Relaxed structures: Mg2Cd3S4Se

Biaxial strain was applied to Mg2Cd3S4Se in the (001) plane. Positive strain is tensile. Indices refer to the conventional cell of the ordered crystal (Imm2). On the tetragonal axes of the simpler crystal in which Mg and Cd aren't told apart, (001) is of the type {001}. The atoms and the rest of the lattice relaxed, so that the only stress is the imposed one.

Mg2Cd3S4Se (Imm2), relaxed in r2SCAN-L (VASP):
{"group": "Imm2", "cell": {"a": 4.133, "b": 4.144, "c": 29.078}, "sites": [["Cd", "2a", 0, 0, 0.5025], ["Cd", "2a", 0, 0, 0.6955], ["Cd", "2a", 0, 0, 0.9], ["Mg", "2a", 0, 0, 0.0989], ["Mg", "2a", 0, 0, 0.3031], ["S", "2b", 0, 0.5, 0.0541], ["S", "2b", 0, 0.5, 0.4513], ["S", "2b", 0, 0.5, 0.6439], ["S", "2b", 0, 0.5, 0.8484], ["Se", "2b", 0, 0.5, 0.2524]]}

Mg2Cd3S4Se (Imm2), relaxed in BLYP (SIESTA):
{"group": "Imm2", "cell": {"a": 4.247, "b": 4.256, "c": 29.926}, "sites": [["Cd", "2a", 0, 0, 0.5022], ["Cd", "2a", 0, 0, 0.696], ["Cd", "2a", 0, 0, 0.9001], ["Mg", "2a", 0, 0, 0.099], ["Mg", "2a", 0, 0, 0.3028], ["S", "2b", 0, 0.5, 0.0536], ["S", "2b", 0, 0.5, 0.4511], ["S", "2b", 0, 0.5, 0.6444], ["S", "2b", 0, 0.5, 0.8485], ["Se", "2b", 0, 0.5, 0.2522]]}

Mg2Cd3S4Se (Imm2), -0.75% biaxial strain in the (001) plane, relaxed in r2SCAN (our DFT code):
{"group": "Imm2", "cell": {"a": 4.107, "b": 4.114, "c": 29.394}, "sites": [["Cd", "2b", 0, 0.5, 0.502], ["Cd", "2b", 0, 0.5, 0.6958], ["Cd", "2b", 0, 0.5, 0.9004], ["Mg", "2b", 0, 0.5, 0.0988], ["Mg", "2b", 0, 0.5, 0.3031], ["S", "2a", 0, 0, 0.053], ["S", "2a", 0, 0, 0.4512], ["S", "2a", 0, 0, 0.6446], ["S", "2a", 0, 0, 0.8493], ["Se", "2a", 0, 0, 0.2518]]}

Mg2Cd3S4Se (Imm2), -0.75% biaxial strain in the (001) plane, relaxed in PBEsol (our DFT code):
{"group": "Imm2", "cell": {"a": 4.088, "b": 4.091, "c": 29.156}, "sites": [["Cd", "2a", 0, 0, 0.5017], ["Cd", "2a", 0, 0, 0.6957], ["Cd", "2a", 0, 0, 0.9008], ["Mg", "2a", 0, 0, 0.0986], ["Mg", "2a", 0, 0, 0.3034], ["S", "2b", 0, 0.5, 0.0523], ["S", "2b", 0, 0.5, 0.4512], ["S", "2b", 0, 0.5, 0.6449], ["S", "2b", 0, 0.5, 0.85], ["Se", "2b", 0, 0.5, 0.2513]]}

Mg2Cd3S4Se (Imm2), -0.75% biaxial strain in the (001) plane, relaxed in r2SCAN-L (VASP):
{"group": "Imm2", "cell": {"a": 4.103, "b": 4.114, "c": 29.388}, "sites": [["Cd", "2b", 0, 0.5, 0.5024], ["Cd", "2b", 0, 0.5, 0.6956], ["Cd", "2b", 0, 0.5, 0.8999], ["Mg", "2b", 0, 0.5, 0.0991], ["Mg", "2b", 0, 0.5, 0.303], ["S", "2a", 0, 0, 0.054], ["S", "2a", 0, 0, 0.4512], ["S", "2a", 0, 0, 0.6441], ["S", "2a", 0, 0, 0.8483], ["Se", "2a", 0, 0, 0.2523]]}

Mg2Cd3S4Se (Imm2), -0.75% biaxial strain in the (001) plane, relaxed in BLYP (SIESTA):
{"group": "Imm2", "cell": {"a": 4.216, "b": 4.224, "c": 30.212}, "sites": [["Cd", "2b", 0, 0.5, 0.5021], ["Cd", "2b", 0, 0.5, 0.6961], ["Cd", "2b", 0, 0.5, 0.9001], ["Mg", "2b", 0, 0.5, 0.099], ["Mg", "2b", 0, 0.5, 0.3028], ["S", "2a", 0, 0, 0.0535], ["S", "2a", 0, 0, 0.4511], ["S", "2a", 0, 0, 0.6445], ["S", "2a", 0, 0, 0.8486], ["Se", "2a", 0, 0, 0.2522]]}

Mg2Cd3S4Se (Imm2), +0.75% biaxial strain in the (001) plane, relaxed in r2SCAN (our DFT code):
{"group": "Imm2", "cell": {"a": 4.169, "b": 4.177, "c": 28.745}, "sites": [["Cd", "2b", 0, 0.5, 0.5021], ["Cd", "2b", 0, 0.5, 0.6956], ["Cd", "2b", 0, 0.5, 0.9004], ["Mg", "2b", 0, 0.5, 0.0987], ["Mg", "2b", 0, 0.5, 0.3033], ["S", "2a", 0, 0, 0.0531], ["S", "2a", 0, 0, 0.4513], ["S", "2a", 0, 0, 0.6444], ["S", "2a", 0, 0, 0.8493], ["Se", "2a", 0, 0, 0.2518]]}

Mg2Cd3S4Se (Imm2), +0.75% biaxial strain in the (001) plane, relaxed in PBEsol (our DFT code):
{"group": "Imm2", "cell": {"a": 4.15, "b": 4.153, "c": 28.503}, "sites": [["Cd", "2b", 0, 0.5, 0.5018], ["Cd", "2b", 0, 0.5, 0.6955], ["Cd", "2b", 0, 0.5, 0.9008], ["Mg", "2b", 0, 0.5, 0.0986], ["Mg", "2b", 0, 0.5, 0.3036], ["S", "2a", 0, 0, 0.0524], ["S", "2a", 0, 0, 0.4513], ["S", "2a", 0, 0, 0.6447], ["S", "2a", 0, 0, 0.85], ["Se", "2a", 0, 0, 0.2514]]}

Mg2Cd3S4Se (Imm2), +0.75% biaxial strain in the (001) plane, relaxed in r2SCAN-L (VASP):
{"group": "Imm2", "cell": {"a": 4.165, "b": 4.176, "c": 28.75}, "sites": [["Cd", "2a", 0, 0, 0.5026], ["Cd", "2a", 0, 0, 0.6954], ["Cd", "2a", 0, 0, 0.9], ["Mg", "2a", 0, 0, 0.0988], ["Mg", "2a", 0, 0, 0.3032], ["S", "2b", 0, 0.5, 0.0541], ["S", "2b", 0, 0.5, 0.4513], ["S", "2b", 0, 0.5, 0.6437], ["S", "2b", 0, 0.5, 0.8484], ["Se", "2b", 0, 0.5, 0.2524]]}

Mg2Cd3S4Se (Imm2), +0.75% biaxial strain in the (001) plane, relaxed in BLYP (SIESTA):
{"group": "Imm2", "cell": {"a": 4.279, "b": 4.288, "c": 29.636}, "sites": [["Cd", "2a", 0, 0, 0.5022], ["Cd", "2a", 0, 0, 0.6959], ["Cd", "2a", 0, 0, 0.9001], ["Mg", "2a", 0, 0, 0.099], ["Mg", "2a", 0, 0, 0.3029], ["S", "2b", 0, 0.5, 0.0537], ["S", "2b", 0, 0.5, 0.4511], ["S", "2b", 0, 0.5, 0.6443], ["S", "2b", 0, 0.5, 0.8485], ["Se", "2b", 0, 0.5, 0.2522]]}

Mg2Cd3S4Se (Imm2), +1.5% biaxial strain in the (001) plane, relaxed in r2SCAN (our DFT code):
{"group": "Imm2", "cell": {"a": 4.2, "b": 4.208, "c": 28.409}, "sites": [["Cd", "2b", 0, 0.5, 0.5022], ["Cd", "2b", 0, 0.5, 0.6955], ["Cd", "2b", 0, 0.5, 0.9004], ["Mg", "2b", 0, 0.5, 0.0987], ["Mg", "2b", 0, 0.5, 0.3033], ["S", "2a", 0, 0, 0.0532], ["S", "2a", 0, 0, 0.4513], ["S", "2a", 0, 0, 0.6442], ["S", "2a", 0, 0, 0.8493], ["Se", "2a", 0, 0, 0.2518]]}

Mg2Cd3S4Se (Imm2), +1.5% biaxial strain in the (001) plane, relaxed in PBEsol (our DFT code):
{"group": "Imm2", "cell": {"a": 4.18, "b": 4.183, "c": 28.164}, "sites": [["Cd", "2a", 0, 0, 0.5019], ["Cd", "2a", 0, 0, 0.6953], ["Cd", "2a", 0, 0, 0.9008], ["Mg", "2a", 0, 0, 0.0985], ["Mg", "2a", 0, 0, 0.3037], ["S", "2b", 0, 0.5, 0.0525], ["S", "2b", 0, 0.5, 0.4513], ["S", "2b", 0, 0.5, 0.6445], ["S", "2b", 0, 0.5, 0.85], ["Se", "2b", 0, 0.5, 0.2514]]}

Mg2Cd3S4Se (Imm2), +1.5% biaxial strain in the (001) plane, relaxed in r2SCAN-L (VASP):
{"group": "Imm2", "cell": {"a": 4.196, "b": 4.207, "c": 28.408}, "sites": [["Cd", "2b", 0, 0.5, 0.5027], ["Cd", "2b", 0, 0.5, 0.6953], ["Cd", "2b", 0, 0.5, 0.9], ["Mg", "2b", 0, 0.5, 0.0987], ["Mg", "2b", 0, 0.5, 0.3034], ["S", "2a", 0, 0, 0.0542], ["S", "2a", 0, 0, 0.4514], ["S", "2a", 0, 0, 0.6435], ["S", "2a", 0, 0, 0.8485], ["Se", "2a", 0, 0, 0.2524]]}

Mg2Cd3S4Se (Imm2), +1.5% biaxial strain in the (001) plane, relaxed in BLYP (SIESTA):
{"group": "Imm2", "cell": {"a": 4.311, "b": 4.32, "c": 29.342}, "sites": [["Cd", "2a", 0, 0, 0.5023], ["Cd", "2a", 0, 0, 0.6959], ["Cd", "2a", 0, 0, 0.9001], ["Mg", "2a", 0, 0, 0.099], ["Mg", "2a", 0, 0, 0.303], ["S", "2b", 0, 0.5, 0.0537], ["S", "2b", 0, 0.5, 0.4512], ["S", "2b", 0, 0.5, 0.6442], ["S", "2b", 0, 0.5, 0.8485], ["Se", "2b", 0, 0.5, 0.2522]]}

Mg2Cd3S4Se (Imm2), +1.5% biaxial strain in the (001) plane, other dimensions held, relaxed in r2SCAN (our DFT code):
{"group": "Imm2", "cell": {"a": 4.2, "b": 4.208, "c": 29.075}, "sites": [["Cd", "2b", 0, 0.5, 0.502], ["Cd", "2b", 0, 0.5, 0.6957], ["Cd", "2b", 0, 0.5, 0.9005], ["Mg", "2b", 0, 0.5, 0.0987], ["Mg", "2b", 0, 0.5, 0.3033], ["S", "2a", 0, 0, 0.0529], ["S", "2a", 0, 0, 0.4512], ["S", "2a", 0, 0, 0.6445], ["S", "2a", 0, 0, 0.8494], ["Se", "2a", 0, 0, 0.2517]]}

Mg2Cd3S4Se (Imm2), +1.5% biaxial strain in the (001) plane, other dimensions held, relaxed in PBEsol (our DFT code):
{"group": "Imm2", "cell": {"a": 4.18, "b": 4.183, "c": 28.833}, "sites": [["Cd", "2b", 0, 0.5, 0.5017], ["Cd", "2b", 0, 0.5, 0.6955], ["Cd", "2b", 0, 0.5, 0.9009], ["Mg", "2b", 0, 0.5, 0.0985], ["Mg", "2b", 0, 0.5, 0.3036], ["S", "2a", 0, 0, 0.0522], ["S", "2a", 0, 0, 0.4513], ["S", "2a", 0, 0, 0.6448], ["S", "2a", 0, 0, 0.8502], ["Se", "2a", 0, 0, 0.2513]]}

Mg2Cd3S4Se (Imm2), +1.5% biaxial strain in the (001) plane, other dimensions held, relaxed in r2SCAN-L (VASP):
{"group": "Imm2", "cell": {"a": 4.196, "b": 4.207, "c": 29.073}, "sites": [["Cd", "2b", 0, 0.5, 0.5024], ["Cd", "2b", 0, 0.5, 0.6955], ["Cd", "2b", 0, 0.5, 0.9001], ["Mg", "2b", 0, 0.5, 0.0988], ["Mg", "2b", 0, 0.5, 0.3032], ["S", "2a", 0, 0, 0.0539], ["S", "2a", 0, 0, 0.4513], ["S", "2a", 0, 0, 0.6439], ["S", "2a", 0, 0, 0.8486], ["Se", "2a", 0, 0, 0.2524]]}

Mg2Cd3S4Se (Imm2), +1.5% biaxial strain in the (001) plane, other dimensions held, relaxed in BLYP (SIESTA):
{"group": "Imm2", "cell": {"a": 4.311, "b": 4.32, "c": 29.927}, "sites": [["Cd", "2b", 0, 0.5, 0.5021], ["Cd", "2b", 0, 0.5, 0.696], ["Cd", "2b", 0, 0.5, 0.9002], ["Mg", "2b", 0, 0.5, 0.099], ["Mg", "2b", 0, 0.5, 0.3029], ["S", "2a", 0, 0, 0.0535], ["S", "2a", 0, 0, 0.4511], ["S", "2a", 0, 0, 0.6444], ["S", "2a", 0, 0, 0.8487], ["Se", "2a", 0, 0, 0.2521]]}
